Relaxed structures: Na2LiInBr6

In Na2LiInBr6, a fraction x of the Br atoms was replaced by Cl. Every composition used one cell of 10 atoms with 6 of these sites, and the atoms and the lattice relaxed.

Na2LiInBr6 (R3), relaxed in PBEsol (our DFT code):
{"group": "R3", "cell": {"a": 6.929, "c": 21.231}, "sites": [["Br", "9b", 0.0179, 0.3358, 0.9088], ["Br", "9b", 0.0324, 0.6874, 0.7629], ["In", "3a", 0, 0, 0.1731], ["Li", "3a", 0, 0, 0.8301], ["Na", "3a", 0, 0, 0.4991], ["Na", "3a", 0, 0, 0]]}

Na2LiInBr6 (R3), relaxed in r2SCAN+D3(BJ)-ATM (our DFT code):
{"group": "R3", "cell": {"a": 6.938, "c": 20.621}, "sites": [["Br", "9b", 0.0068, 0.3484, 0.4214], ["Br", "9b", 0.0115, 0.6482, 0.5724], ["In", "3a", 0, 0, 0.826], ["Li", "3a", 0, 0, 0.1729], ["Na", "3a", 0, 0, 0.0015], ["Na", "3a", 0, 0, 0.5009]]}

Na2LiInBr6 (R3), relaxed in LDA (SIESTA):
{"group": "R3", "cell": {"a": 6.771, "c": 20.246}, "sites": [["Br", "9b", 0.0046, 0.3369, 0.9129], ["Br", "9b", 0.0304, 0.6952, 0.7594], ["In", "3a", 0, 0, 0.1737], ["Li", "3a", 0, 0, 0.8339], ["Na", "3a", 0, 0, 0.494], ["Na", "3a", 0, 0, 0.9993]]}

Na2LiInBr4Cl2 (P1), relaxed in PBEsol (our DFT code):
10
Lattice="3.481 2.1208 7.0254 -3.3268 2.1105 6.9525 0.0682 -3.7791 6.8603" pbc="T T T"
In 0.01 0.088 3.62
Na -3.115 2.005 6.95
Br 1.296 -1.908 8.877
Br 1.406 2.31 8.95
Cl -2.346 0.339 9.055
Na 0.038 0.213 10.411
Cl -1.157 -1.866 11.781
Br 2.434 0.249 12.084
Br -1.14 2.281 12.096
Li 0.25 0.443 17.265

Na2LiInBr2Cl4 (P1), relaxed in PBEsol (our DFT code):
10
Lattice="3.2529 2.0784 6.8216 -3.4365 2.0643 6.9158 -0.1048 -3.717 6.7471" pbc="T T T"
In -0.074 0.054 3.572
Br 1.1 2.278 8.722
Cl 0.985 -1.918 8.837
Cl -2.554 0.334 8.904
Na -0.169 0.149 10.239
Cl -1.384 -1.883 11.669
Cl 2.197 0.17 11.657
Br -1.36 2.157 12.001
Na -3.33 -1.516 13.657
Li -0.256 0.444 16.943

Na2LiInBr2Cl4 (P1), relaxed in r2SCAN+D3(BJ)-ATM (our DFT code):
10
Lattice="3.2314 2.0634 6.6351 -3.4511 2.0453 6.7457 -0.1259 -3.7346 6.5864" pbc="T T T"
In -0.082 0.048 3.5
Br 1.059 2.243 8.452
Cl 0.947 -1.933 8.591
Cl -2.565 0.304 8.653
Na -0.196 0.13 9.98
Cl -1.378 -1.89 11.435
Cl 2.141 0.165 11.399
Br -1.385 2.089 11.765
Na -3.38 -1.57 13.302
Li -0.297 0.414 16.457

Na2LiInBr2Cl4 (P1), relaxed in LDA (SIESTA):
10
Lattice="3.1501 2.0306 6.5421 -3.3871 2.0409 6.6534 -0.1103 -3.6164 6.4699" pbc="T T T"
In -0.084 0.058 3.444
Br 1.004 2.281 8.294
Cl 0.983 -1.829 8.424
Cl -2.557 0.302 8.501
Na -0.205 0.181 9.737
Cl 2.031 0.164 11.246
Cl -1.339 -1.746 11.264
Br -1.316 2.072 11.599
Na -3.278 -1.437 13.118
Li -0.305 0.433 16.336

Na2LiInBrCl5 (P1), relaxed in PBEsol (our DFT code):
10
Lattice="3.1538 1.9012 6.7124 -3.4765 1.9136 6.8681 -0.1507 -3.8208 6.7921" pbc="T T T"
In -0.088 -0.002 3.537
Na -3.34 1.904 6.838
Br 0.957 1.991 8.615
Cl 0.852 -2.083 8.807
Cl -2.614 0.097 8.883
Na -0.262 -0.028 10.295
Cl 2.159 -0.016 11.624
Cl -1.412 -2.073 11.72
Cl -1.422 2.043 11.717
Li -0.445 0.053 16.866

Na2LiInCl6 (R3), relaxed in PBEsol (our DFT code):
{"group": "R3", "cell": {"a": 6.569, "c": 20.211}, "sites": [["Cl", "9b", 0.0006, 0.3537, 0.574], ["Cl", "9b", 0.0357, 0.6866, 0.7649], ["In", "3a", 0, 0, 0.1749], ["Li", "3a", 0, 0, 0.8263], ["Na", "3a", 0, 0, 0.4997], ["Na", "3a", 0, 0, 0.9997]]}

Na2LiInCl6 (R3), relaxed in r2SCAN+D3(BJ)-ATM (our DFT code):
{"group": "R3", "cell": {"a": 6.562, "c": 19.646}, "sites": [["Cl", "9b", 0.0164, 0.3363, 0.9103], ["Cl", "9b", 0.0335, 0.6852, 0.7631], ["In", "3a", 0, 0, 0.1759], ["Li", "3a", 0, 0, 0.8234], ["Na", "3a", 0, 0, 0.4995], ["Na", "3a", 0, 0, 0.9985]]}

Na2LiInCl6 (R3), relaxed in LDA (SIESTA):
{"group": "R3", "cell": {"a": 6.419, "c": 19.394}, "sites": [["Cl", "9b", 0.0032, 0.3429, 0.5772], ["Cl", "9b", 0.0334, 0.6932, 0.7618], ["In", "3a", 0, 0, 0.1759], ["Li", "3a", 0, 0, 0.8297], ["Na", "3a", 0, 0, 0.4951], ["Na", "3a", 0, 0, 0.9998]]}
